Tetragonal Sc4IrCo from first principles

This crystal was modelled from Sc4RuCo (P4/mmm) by replacing Ru by Ir.

PBEsol: plane-wave DFT (VASP), gave the structure
MACE-MPA-0: machine-learned potential, relaxed for itself
TPSS: meta-GGA DFT (VASP), relaxed for itself

Computing times, on virtual CPUs of a shared Intel Xeon server
Method | k-points | One run
PBEsol (VASP) | 11×11×3 | not given
TPSS (VASP) | 11×11×3 | not given
MACE-MPA-0 | n/a | under 1 s on 1 CPU
PBEsol+DMFT (w2dynamics) | 14×14×4 | 6.9 min on 8 CPUs
One run is the wall time to compute the 6-atom cell from scratch, at fixed geometry with those k-points, plus any analysis of its bands, orbitals and charges, which differs between methods. DMFT's k-points and times are for primitive cells, which can have fewer atoms, and one run covers its bands and all the iterations of its loop.

The anisotropy is the energy with the spins across an axis, as a mean over such directions, less that with them along it. Here that axis is the crystal's main axis of symmetry. It is the spin-orbit part alone, with no dipolar or shape energy, for a perfectly ordered crystal at 0 K, from the magnetic force theorem on a finer k-mesh than the one listed (in the first method, 21×21×6). In tests on 17 metals, PBEsol gave the measured sign for 16, but came within a factor of two for only 10. Bulk Sc4IrCo was computed with parallel spins. At its relaxed geometry under PBEsol, the lower of two antiparallel starts ends within 15 meV per magnetic atom, so the true order is left open.

{"space_group": "P4/mmm (No. 123)", "abc_angstrom": [3.086, 3.086, 11.938], "angles": [90, 90, 90], "sites": [["Sc", "2g", 0, 0, 0.3607], ["Sc", "2h", 0.5, 0.5, 0.1266], ["Co", "1a", 0, 0, 0], ["Ir", "1d", 0.5, 0.5, 0.5]]}

Method | Formation energy (eV/atom) | Spin moment per atom (μB) | Volume per atom (Å³) | Magnetocrystalline anisotropy (positive for an easy axis), in meV/atom
PBEsol | −0.447 | 0.11 | 18.95 | −0.007
MACE-MPA-0 | −0.459 | n/a | 19.64 | n/a
TPSS | −0.436 | 0.13 | 19.32 | n/a

It has no band gap in PBEsol, and the states at the Fermi level are mainly Sc d and Co d. OFR2 in the program VASP has no result, as it failed a test of convergence. Dynamical mean-field theory (PBEsol+DMFT in w2dynamics; U = 7.3 eV and J = 0.88 eV on Co d) describes the paramagnet at 600 K. Such results depend on U and J. The paramagnet is a Fermi liquid. It has a mass enhancement of 1.2 and no large unscreened d moment.

At 0 K, PBEsol finds no imaginary vibration at the zone centre.